Relaxed structures: ScNbO4

In ScNbO4, one Sc atom in 4 was replaced by Ni or Ga. All runs used one cell of 24 atoms, in which the atoms and the lattice relaxed.

Ni substituting for Sc in ScNbO4 (P2/c), 1 in 4, spin-polarized, relaxed in HSE06:
24
Lattice="-4.6929 0 -5.0819 4.7967 0 -5.0338 4.7448 -5.6571 0.024" pbc="T T T"
Nb 2.463 -3.858 -8.839
Sc 0.08 -0.984 -8.784
O 3.726 -4.947 -7.995
O 3.482 -2.182 -7.928
O 1.402 -3.413 -7.256
O 1.187 -0.635 -7.053
Ni 4.81 -4.69 -6.298
Nb 2.472 -1.801 -6.331
O -1.057 -0.635 -5.592
O 3.691 -0.669 -5.475
O 3.513 -3.515 -5.434
O -1.272 -3.413 -5.388
O 1.426 -2.255 -4.721
O 6.137 -2.182 -4.668
O 1.173 -5.008 -4.577
O 5.893 -4.947 -4.602
Sc 0.05 -0.984 -3.861
Nb 2.411 -3.866 -3.781
O 3.649 -5.008 -2.986
O 3.396 -2.255 -2.842
O 1.309 -3.515 -2.129
O 1.132 -0.669 -2.088
Sc 4.758 -4.652 -1.24
Nb 2.35 -1.801 -1.232

Ni substituting for Sc in ScNbO4 (P2/c), 1 in 4, spin-polarized, relaxed in PBEsol (doubtful):
24
Lattice="-4.6683 0 -5.015 4.8249 0 -5.0169 4.7466 -5.629 -0.001" pbc="T T T"
Nb 2.51 -3.853 -8.778
Sc 0.16 -0.995 -8.682
O 3.522 -2.195 -7.892
O 3.821 -4.9 -7.845
O 1.425 -3.388 -7.23
O 1.254 -0.612 -6.984
Ni 4.844 -4.763 -6.271
Nb 2.551 -1.812 -6.256
O -1.059 -0.612 -5.556
O 3.533 -3.464 -5.391
O 3.716 -0.611 -5.398
O -1.229 -3.388 -5.31
O 5.868 -4.9 -4.697
O 1.425 -2.244 -4.697
O 6.167 -2.195 -4.65
O 1.188 -5.014 -4.554
Sc 0.035 -0.995 -3.857
Nb 2.432 -3.854 -3.762
O 3.676 -5.014 -2.971
O 3.439 -2.244 -2.828
O 1.331 -3.464 -2.134
O 1.148 -0.611 -2.127
Sc 4.766 -4.608 -1.255
Nb 2.313 -1.812 -1.269

Ni substituting for Sc in ScNbO4 (P2/c), 1 in 4, spin-polarized, relaxed in r2SCAN:
24
Lattice="-4.7159 0 -5.1045 4.799 0 -5.0367 4.7574 -5.6787 0.0339" pbc="T T T"
Nb 2.451 -3.884 -8.857
Sc 0.059 -0.986 -8.805
O 3.717 -4.977 -8.011
O 3.485 -2.194 -7.946
O 1.39 -3.428 -7.26
O 1.179 -0.629 -7.077
Ni 4.809 -4.702 -6.304
Nb 2.462 -1.798 -6.349
O -1.075 -0.629 -5.6
O 3.689 -0.668 -5.477
O 3.522 -3.526 -5.442
O -1.286 -3.428 -5.416
O 1.414 -2.264 -4.726
O 6.134 -2.194 -4.662
O 1.17 -5.033 -4.596
O 5.902 -4.977 -4.598
Sc 0.045 -0.986 -3.872
Nb 2.41 -3.882 -3.786
O 3.65 -5.033 -2.976
O 3.406 -2.264 -2.846
O 1.298 -3.526 -2.13
O 1.131 -0.668 -2.095
Sc 4.768 -4.672 -1.234
Nb 2.358 -1.798 -1.223

Ga substituting for Sc in ScNbO4 (P2/c), 1 in 4, relaxed in HSE06:
24
Lattice="-4.6832 0 -5.052 4.8226 0 -5.0375 4.7529 -5.6619 0.0072" pbc="T T T"
Nb 2.498 -3.87 -8.825
Sc 0.125 -1.006 -8.772
O 3.772 -4.955 -7.955
O 3.512 -2.203 -7.914
O 1.427 -3.421 -7.258
O 1.224 -0.637 -7.041
Ga 4.84 -4.655 -6.299
Nb 2.497 -1.804 -6.313
O -1.05 -0.637 -5.571
O 3.711 -0.655 -5.471
O 3.536 -3.497 -5.409
O -1.252 -3.421 -5.354
O 1.435 -2.254 -4.721
O 6.168 -2.203 -4.684
O 1.187 -5.018 -4.565
O 5.908 -4.955 -4.642
Nb 2.429 -3.869 -3.78
Sc 0.05 -1.006 -3.84
O 3.67 -5.018 -2.995
O 3.422 -2.254 -2.839
O 1.322 -3.497 -2.151
O 1.147 -0.655 -2.089
Sc 4.77 -4.65 -1.254
Nb 2.361 -1.804 -1.247

Ga substituting for Sc in ScNbO4 (P2/c), 1 in 4, relaxed in PBEsol:
24
Lattice="-4.6918 0 -5.0505 4.8201 0 -5.0256 4.7559 -5.6513 0.0125" pbc="T T T"
Nb 2.49 -3.872 -8.81
Sc 0.116 -1.011 -8.765
O 3.77 -4.956 -7.937
O 3.512 -2.205 -7.903
O 1.413 -3.409 -7.241
O 1.214 -0.623 -7.04
Ga 4.836 -4.655 -6.285
Nb 2.492 -1.796 -6.301
O -1.053 -0.623 -5.556
O 3.535 -3.482 -5.401
O -1.253 -3.409 -5.354
O 3.709 -0.639 -5.45
O 1.424 -2.251 -4.709
O 6.16 -2.205 -4.667
O 1.179 -5.021 -4.566
O 5.902 -4.956 -4.634
Nb 2.426 -3.866 -3.772
Sc 0.045 -1.011 -3.83
O 3.674 -5.021 -2.979
O 3.428 -2.251 -2.835
O 1.317 -3.482 -2.144
O 1.143 -0.639 -2.095
Sc 4.772 -4.637 -1.247
Nb 2.36 -1.796 -1.244

Ga substituting for Sc in ScNbO4 (P2/c), 1 in 4, relaxed in r2SCAN:
24
Lattice="-4.7016 0 -5.0676 4.8292 0 -5.0416 4.7654 -5.6702 0.013" pbc="T T T"
Nb 2.494 -3.889 -8.839
Sc 0.115 -1.014 -8.789
O 3.776 -4.969 -7.958
O 3.518 -2.209 -7.926
O 1.414 -3.421 -7.271
O 1.215 -0.625 -7.058
Ga 4.845 -4.667 -6.305
Nb 2.497 -1.798 -6.322
O -1.056 -0.625 -5.579
O 3.712 -0.643 -5.467
O 3.546 -3.501 -5.418
O -1.255 -3.421 -5.365
O 5.914 -4.969 -4.653
O 1.428 -2.26 -4.729
O 6.173 -2.209 -4.685
O 1.185 -5.036 -4.581
Nb 2.431 -3.882 -3.784
Sc 0.044 -1.014 -3.847
O 3.676 -5.036 -2.988
O 3.433 -2.26 -2.84
O 1.315 -3.501 -2.151
O 1.149 -0.643 -2.102
Sc 4.781 -4.651 -1.251
Nb 2.364 -1.798 -1.247
